Relaxed structures: Cr2MoVN4

The V and Cr atoms of Cr2MoVN4 were arranged in different patterns on the sites that they share. All patterns used one cell of 16 atoms with 6 of these sites, and the atoms and the lattice relaxed.

Cr2MoVN4 (P-6m2), P-6m2 order with 18% unlike pairs, relaxed in r2SCAN:
{"group": "P-6m2", "cell": {"a": 2.764, "c": 10.503}, "sites": [["Cr", "2g", 0, 0, 0.2439], ["Mo", "1b", 0, 0, 0.5], ["N", "2h", "1/3", "2/3", 0.1234], ["N", "2i", "2/3", "1/3", 0.3671], ["V", "1a", 0, 0, 0]]}

Cr2MoVN4 (P-6m2), P-6m2 order with 18% unlike pairs, relaxed in PBEsol:
{"group": "P-6m2", "cell": {"a": 2.741, "c": 10.48}, "sites": [["Cr", "2g", 0, 0, 0.244], ["Mo", "1b", 0, 0, 0.5], ["N", "2h", "1/3", "2/3", 0.1232], ["N", "2i", "2/3", "1/3", 0.3666], ["V", "1a", 0, 0, 0]]}

Cr2MoVN4 (P3m1), P3m1 order with 9% unlike pairs, relaxed in r2SCAN:
{"group": "P3m1", "cell": {"a": 2.759, "c": 10.529}, "sites": [["Cr", "1a", 0, 0, 0.0029], ["Cr", "1a", 0, 0, 0.2412], ["Mo", "1a", 0, 0, 0.4974], ["N", "1b", "1/3", "2/3", 0.1221], ["N", "1b", "1/3", "2/3", 0.8823], ["N", "1c", "2/3", "1/3", 0.3648], ["N", "1c", "2/3", "1/3", 0.6309], ["V", "1a", 0, 0, 0.7584]]}

Cr2MoVN4 (P3m1), P3m1 order with 9% unlike pairs, relaxed in PBEsol:
{"group": "P3m1", "cell": {"a": 2.737, "c": 10.507}, "sites": [["Cr", "1a", 0, 0, 0.7586], ["Cr", "1a", 0, 0, 0.9972], ["Mo", "1a", 0, 0, 0.5026], ["N", "1b", "1/3", "2/3", 0.1173], ["N", "1b", "1/3", "2/3", 0.878], ["N", "1c", "2/3", "1/3", 0.369], ["N", "1c", "2/3", "1/3", 0.6354], ["V", "1a", 0, 0, 0.2419]]}

Cr2MoVN4 (P-6m2), P-6m2 order with 9% unlike pairs, relaxed in r2SCAN:
{"group": "P-6m2", "cell": {"a": 2.759, "c": 21.065}, "sites": [["Cr", "2g", 0, 0, 0.2526], ["Cr", "2g", 0, 0, 0.3719], ["Mo", "1a", 0, 0, 0], ["Mo", "1b", 0, 0, 0.5], ["N", "2h", "1/3", "2/3", 0.1924], ["N", "2h", "1/3", "2/3", 0.3124], ["N", "2i", "2/3", "1/3", 0.0669], ["N", "2i", "2/3", "1/3", 0.4338], ["V", "2g", 0, 0, 0.1305]]}

Cr2MoVN4 (P-6m2), P-6m2 order with 9% unlike pairs, relaxed in PBEsol:
{"group": "P-6m2", "cell": {"a": 2.736, "c": 21.02}, "sites": [["Cr", "2g", 0, 0, 0.2526], ["Cr", "2g", 0, 0, 0.372], ["Mo", "1a", 0, 0, 0], ["Mo", "1b", 0, 0, 0.5], ["N", "2h", "1/3", "2/3", 0.1927], ["N", "2h", "1/3", "2/3", 0.3123], ["N", "2i", "2/3", "1/3", 0.0669], ["N", "2i", "2/3", "1/3", 0.4336], ["V", "2g", 0, 0, 0.1304]]}

Cr2MoVN4 (P3m1), P3m1 order with 4% unlike pairs, relaxed in PBEsol:
{"group": "P3m1", "cell": {"a": 2.738, "c": 20.997}, "sites": [["Cr", "1a", 0, 0, 0.3808], ["Cr", "1a", 0, 0, 0.5006], ["Cr", "1a", 0, 0, 0.6207], ["Cr", "1a", 0, 0, 0.8765], ["Mo", "1a", 0, 0, 0.2528], ["Mo", "1a", 0, 0, 0.7485], ["N", "1b", "1/3", "2/3", 0.0599], ["N", "1b", "1/3", "2/3", 0.4408], ["N", "1b", "1/3", "2/3", 0.5602], ["N", "1b", "1/3", "2/3", 0.9365], ["N", "1c", "2/3", "1/3", 0.1861], ["N", "1c", "2/3", "1/3", 0.3194], ["N", "1c", "2/3", "1/3", 0.6817], ["N", "1c", "2/3", "1/3", 0.815], ["V", "1a", 0, 0, 0.1225], ["V", "1a", 0, 0, 0.9979]]}
